Magnetic moments of LiEu2Ga7 (P-4m2)

The starting structure is Materials Project mp-1222348.

Method
VASP relaxed the atoms and the lattice in PBE+U, with PBE PAW potentials (Li_sv, Ga_d, Eu), a 520 eV cutoff, Gaussian smearing of 0.1 eV, U = 6 eV on Eu f and 4×4×3 k-points along the computed cell's own vectors. The spins are collinear and spin–orbit coupling is left out, so no moment has an orbital part. An atom's moment is the part within a sphere round it, so the atoms' moments needn't add up to the cell's. In a test, a search of spin orders like the one below ended with antiparallel spins for three in four known antiferromagnets, and with parallel ones for seven in eight ferromagnets.

Computing times, on virtual CPUs of a shared Intel Xeon server
Method | k-points | Work | Runs | Total CPU time
PBE+U (VASP) | 4×4×3 | 1 cell of 20 atoms, relaxed | 13 | 34 h
A total includes any relaxation, mostly from another method's geometry, and further runs for band edges, spin states, other properties or references, whose cells and meshes can differ.

The PBE+U formation energy is against the pure elements, each relaxed by the same method, and has no fitted corrections. In a test on known compounds, such values lay typically 0.05 eV per atom from measured enthalpies, and over 0.18 in one case of ten. It doesn't show whether the crystal is stable against other compounds.

Structure
The crystal is tetragonal (P-4m2). Its 20-atom cell in fractional coordinates:
a, b, c = 6.204, 6.204, 11.014 Å; α, β, γ = 90°, 90°, 90°
Li 0 0 0.5
Li 0.5 0.5 0.5
Ga 0.75 0.25 0.6331
Ga 0.75 0.75 0.1356
Ga 0.75 0.75 0.3669
Ga 0.75 0.25 0.8644
Ga 0.5 0 0
Ga 0.5 0 0.5
Ga 0 0 0
Ga 0.25 0.75 0.6331
Ga 0.25 0.25 0.1356
Ga 0.25 0.25 0.3669
Ga 0.25 0.75 0.8644
Ga 0 0.5 0
Ga 0 0.5 0.5
Ga 0.5 0.5 0
Eu 0.75 0.75 0.7565
Eu 0.75 0.25 0.2435
Eu 0.25 0.25 0.7565
Eu 0.25 0.75 0.2435

Spin moments in μB, in the same order of atoms:
PBE+U: 0.00 0.00 0.00 0.00 0.00 0.00 0.00 0.00 0.00 0.00 0.00 0.00 0.00 0.00 0.00 0.00 6.73 6.73 −6.73 −6.73

Results
Net spin moment of the 20-atom cell: PBE+U gives 0.00 μB
Formation energy: PBE+U gives −0.437 eV/atom
Volume: PBE+U gives 21.20 Å³ per atom

In PBE+U the state given has antiparallel spins that cancel, and no gap or one of under 0.1 eV. Its spins started with sizes of 7 μB on Eu. The cell was doubled to hold this order. The crystal was first relaxed from a start with parallel spins, and two other patterns of signs were then tried at that geometry. The lower lay 2 meV per atom of Eu below the first state, so it was relaxed in its turn and is the one given. The first had parallel spins, with a net moment of 28.04 μB for this cell. So small a difference leaves the true order open. The relaxation kept the symmetry of the atoms and their starting spins. Any distortions of under 0.02 Å were then averaged out.